Tetragonal NiBi2O6 from first principles

The starting structure is Materials Project mp-1101457.

How was it computed?
The geometry is from PBEsol (420 eV cutoff) under symmetry constraints. Single-point runs followed with the hybrid HSE06. Values from the machine-learned potential PET-OMat-S follow a separate relaxation.

Computing times, on virtual CPUs of a shared AMD EPYC server
Method | k-points | One run
PBEsol | 6×6×3 | 84 s on 1 CPU
r2SCAN | 6×6×3 | 64 s on 1 CPU
HSE06 | 6×6×3 | 78 s on 8 CPUs
PET-OMat-S | n/a | under 1 s on 1 CPU
PBEsol+DMFT (w2dynamics) | 8×8×4 | not given
One run is the wall time to compute the 18-atom cell from scratch, at fixed geometry with those k-points, plus any analysis of its bands, orbitals and charges, which differs between methods. DMFT's k-points and times are for primitive cells, which can have fewer atoms, and one run covers its bands and all the iterations of its loop.

PBEsol: This metal's shear constants change too much with the k-mesh or smearing to give. HSE06 tends to make a metal's bands too wide and its moments too large, so a GGA is often nearer to measurement. The density of states is a broadened average over interpolated bands, and can be 20% or more from the value at the Fermi level itself. Bulk NiBi2O6 was computed with parallel spins. At its relaxed geometry under PBEsol, one antiparallel start ends within 15 meV per magnetic atom, so the true order is left open.

Where are the atoms?
data_NiBi2O6
_symmetry_space_group_name_H-M 'P42/mnm'
_symmetry_Int_Tables_number 136
_cell_length_a 4.804
_cell_length_b 4.804
_cell_length_c 9.772
_cell_angle_alpha 90
_cell_angle_beta 90
_cell_angle_gamma 90
loop_
_atom_site_label
_atom_site_fract_x
_atom_site_fract_y
_atom_site_fract_z
O1 0.2846 0.2846 0
O2 0.3158 0.3158 0.3462
Ni1 0 0 0
Bi1 0 0 0.3337

What does the calculation predict?
Method | Formation energy (eV/atom) | Spin moment per atom (μB) | Volume per atom (Å³) | Density of states within 0.4 eV of E_F (states/eV per atom)
PBEsol | −0.853 | 0.14 | 12.53 | 0.37
HSE06 | n/a | 0.22 | n/a | 0.09
PET-OMat-S | n/a | n/a | 13.28 | n/a

It has no band gap in PBEsol, and the states at the Fermi level are mainly O p and Ni d. It has none in HSE06 either. With 8×8×4 k-points in place of 6×6×3, PBEsol gives a spin moment per atom of 0.11 μB. Dynamical mean-field theory (PBEsol+DMFT in w2dynamics; U = 8.9 eV and J = 0.93 eV on Ni d; a static U of 8 eV on O p) describes the paramagnet at 600 K. Such results depend on U and J, and some true Mott insulators stay metals. The paramagnet is a metal whose quasiparticles are damped, so its mass enhancement is rough. It has a mass enhancement of 3.2 and unscreened d moments of up to 1.5 μB.

What is known of its stability?
At 0 K, PET-OMat-S finds it unstable, with imaginary vibration at the zone centre (down to 82i cm⁻¹).